Relaxed structures: ZrTi2N3

Films of ZrTi2N3 with (010) faces were cut to different thicknesses. Each has the bulk's composition, and bare surfaces. The in-plane lattice was held at the bulk's, and all atoms relaxed.

The (010) surface of ZrTi2N3 (Immm), 4.4 Å film, relaxed in PBE (Quantum ESPRESSO):
12
Lattice="9.2818 0 0 0 3.0905 0 0 0 15.1985" pbc="T T F"
Zr 0 1.545 6.448
N 1.656 0 6.457
N 7.626 0 6.457
N 4.641 0 6.598
Ti 3.12 1.545 6.678
Ti 6.162 1.545 6.678
Ti 1.521 0 8.52
Ti 7.761 0 8.52
N 0 1.545 8.6
N 2.985 1.545 8.741
N 6.297 1.545 8.741
Zr 4.641 0 8.751
